Crystal record: MgCdZn3Te5 (R3m)

MgCdZn3Te5 was modelled from MgCdZn3O5 (R3m; itself made from ZnO by substitution) by replacing O by Te.

The geometry is from PBE (Quantum ESPRESSO, 80 Ry cutoff) under symmetry constraints. Single-point runs followed with PBEsol (VASP). Values from the machine-learned potential MACE-MPA-0+D3(BJ) follow a separate relaxation.

Computing times, on virtual CPUs of a shared server
Method | k-points | One run
PBE (Quantum ESPRESSO) | 7×7×7 | 7.8 min on 16 CPUs
PBEsol (VASP) | 7×7×7 | not given
MACE-MPA-0+D3(BJ) | n/a | under 1 s on 1 CPU
One run is the wall time to compute the 10-atom cell from scratch, at fixed geometry with those k-points, plus any analysis of its bands, orbitals and charges, which differs between methods.

Spin-orbit coupling is left out of the properties listed below, though the crystal holds Te.

Property | Method and value
Band gap (eV) | PBE gives 0.84, PBEsol gives 0.75
Formation energy (eV/atom) | PBE gives −0.538, MACE-MPA-0+D3(BJ) gives −0.446
Volume per atom (Å³) | PBE gives 31.79, MACE-MPA-0+D3(BJ) gives 30.78
Bulk modulus (GPa) | MACE-MPA-0+D3(BJ) gives 47
Harmonic-mean electron mass (m_e) | PBEsol gives 0.076
Harmonic-mean hole mass (m_e) | PBEsol gives 0.23

In PBE the gap is direct; the valence edge is mainly Te p; the conduction edge is mainly Zn s and Te s.

At 0 K, MACE-MPA-0+D3(BJ) finds no imaginary vibration in a supercell of 40 atoms.

The crystal is trigonal, R3m (No. 160, hexagonal axes), with a = 4.470 Å, c = 55.120 Å. Its sites are Te 3a (0, 0, 0.6518), 3a (0, 0, 0.2466), 3a (0, 0, 0.8496), 3a (0, 0, 0.4521), 3a (0, 0, 0.0491); Mg 3a (0, 0, 0.4010); Zn 3a (0, 0, 0.0005), 3a (0, 0, 0.1981), 3a (0, 0, 0.8010); Cd 3a (0, 0, 0.6001).